Relaxed structures: NiIr3Co4

In NiIr3Co4, every Ir atom was replaced by Ru, Pd or Pt. Each began in the structure of NiIr3Co4, and the atoms and the lattice relaxed within its symmetry.

NiIr3Co4 (C222), spin-polarized, relaxed in PBEsol (our DFT code):
{"group": "C222", "cell": {"a": 5.093, "b": 7.277, "c": 5.087}, "sites": [["Co", "2b", 0, 0.5, 0], ["Co", "2d", 0, 0, 0.5], ["Co", "4k", 0.25, 0.25, 0.7539], ["Ir", "2c", 0, 0.5, 0.5], ["Ir", "4k", 0.25, 0.25, 0.2441], ["Ni", "2a", 0, 0, 0]]}

NiIr3Co4 (C222), spin-polarized, relaxed in optPBE-vdW (VASP):
{"group": "C222", "cell": {"a": 5.18, "b": 7.404, "c": 5.175}, "sites": [["Co", "2b", 0, 0.5, 0], ["Co", "2d", 0, 0, 0.5], ["Co", "4k", 0.25, 0.25, 0.7545], ["Ir", "2c", 0, 0.5, 0.5], ["Ir", "4k", 0.25, 0.25, 0.2444], ["Ni", "2a", 0, 0, 0]]}

NiRu3Co4 (C222), spin-polarized, relaxed in PBEsol (our DFT code):
{"group": "C222", "cell": {"a": 5.043, "b": 7.208, "c": 5.034}, "sites": [["Co", "2b", 0, 0.5, 0], ["Co", "2d", 0, 0, 0.5], ["Co", "4k", 0.25, 0.25, 0.7594], ["Ni", "2a", 0, 0, 0], ["Ru", "2c", 0, 0.5, 0.5], ["Ru", "4k", 0.25, 0.25, 0.2511]]}

NiRu3Co4 (C222), spin-polarized, relaxed in optPBE-vdW (VASP):
{"group": "C222", "cell": {"a": 5.122, "b": 7.322, "c": 5.118}, "sites": [["Co", "2b", 0, 0.5, 0], ["Co", "2d", 0, 0, 0.5], ["Co", "4k", 0.25, 0.25, 0.7612], ["Ni", "2a", 0, 0, 0], ["Ru", "2c", 0, 0.5, 0.5], ["Ru", "4k", 0.25, 0.25, 0.2526]]}

NiRu3Co4 (C222), spin-polarized, relaxed in r2SCAN+rVV10 (our DFT code):
{"group": "C222", "cell": {"a": 5.097, "b": 7.316, "c": 5.106}, "sites": [["Co", "2b", 0, 0.5, 0], ["Co", "2d", 0, 0, 0.5], ["Co", "4k", 0.25, 0.25, 0.7606], ["Ni", "2a", 0, 0, 0], ["Ru", "2c", 0, 0.5, 0.5], ["Ru", "4k", 0.25, 0.25, 0.2523]]}

NiRu3Co4 (C222), spin-polarized, relaxed in HSE06 (our DFT code) (doubtful):
{"group": "C222", "cell": {"a": 5.286, "b": 7.36, "c": 5.225}, "sites": [["Co", "2b", 0, 0.5, 0], ["Co", "2d", 0, 0, 0.5], ["Co", "4k", 0.25, 0.25, 0.7631], ["Ni", "2a", 0, 0, 0], ["Ru", "2c", 0, 0.5, 0.5], ["Ru", "4k", 0.25, 0.25, 0.2581]]}

NiPd3Co4 (C222), spin-polarized, relaxed in PBEsol (our DFT code):
{"group": "C222", "cell": {"a": 5.186, "b": 7.209, "c": 5.208}, "sites": [["Co", "2b", 0, 0.5, 0], ["Co", "2d", 0, 0, 0.5], ["Co", "4k", 0.25, 0.25, 0.7514], ["Ni", "2a", 0, 0, 0], ["Pd", "2c", 0, 0.5, 0.5], ["Pd", "4k", 0.25, 0.25, 0.2371]]}

NiPd3Co4 (C222), spin-polarized, relaxed in optPBE-vdW (VASP):
{"group": "C222", "cell": {"a": 5.288, "b": 7.314, "c": 5.319}, "sites": [["Co", "2b", 0, 0.5, 0], ["Co", "2d", 0, 0, 0.5], ["Co", "4k", 0.25, 0.25, 0.7517], ["Ni", "2a", 0, 0, 0], ["Pd", "2c", 0, 0.5, 0.5], ["Pd", "4k", 0.25, 0.25, 0.2366]]}

NiPd3Co4 (C222), spin-polarized, relaxed in r2SCAN+rVV10 (our DFT code):
{"group": "C222", "cell": {"a": 5.292, "b": 7.059, "c": 5.313}, "sites": [["Co", "2b", 0, 0.5, 0], ["Co", "2d", 0, 0, 0.5], ["Co", "4k", 0.25, 0.25, 0.7543], ["Ni", "2a", 0, 0, 0], ["Pd", "2c", 0, 0.5, 0.5], ["Pd", "4k", 0.25, 0.25, 0.2374]]}

NiPt3Co4 (C222), spin-polarized, relaxed in PBEsol (our DFT code):
{"group": "C222", "cell": {"a": 5.186, "b": 7.336, "c": 5.198}, "sites": [["Co", "2b", 0, 0.5, 0], ["Co", "2d", 0, 0, 0.5], ["Co", "4k", 0.25, 0.25, 0.7466], ["Ni", "2a", 0, 0, 0], ["Pt", "2c", 0, 0.5, 0.5], ["Pt", "4k", 0.25, 0.25, 0.2332]]}

NiPt3Co4 (C222), spin-polarized, relaxed in optPBE-vdW (VASP):
{"group": "C222", "cell": {"a": 5.28, "b": 7.455, "c": 5.298}, "sites": [["Co", "2b", 0, 0.5, 0], ["Co", "2d", 0, 0, 0.5], ["Co", "4k", 0.25, 0.25, 0.7458], ["Ni", "2a", 0, 0, 0], ["Pt", "2c", 0, 0.5, 0.5], ["Pt", "4k", 0.25, 0.25, 0.232]]}

NiPt3Co4 (C222), spin-polarized, relaxed in r2SCAN+rVV10 (our DFT code):
{"group": "C222", "cell": {"a": 5.27, "b": 7.229, "c": 5.289}, "sites": [["Co", "2b", 0, 0.5, 0], ["Co", "2d", 0, 0, 0.5], ["Co", "4k", 0.25, 0.25, 0.7485], ["Ni", "2a", 0, 0, 0], ["Pt", "2c", 0, 0.5, 0.5], ["Pt", "4k", 0.25, 0.25, 0.2333]]}
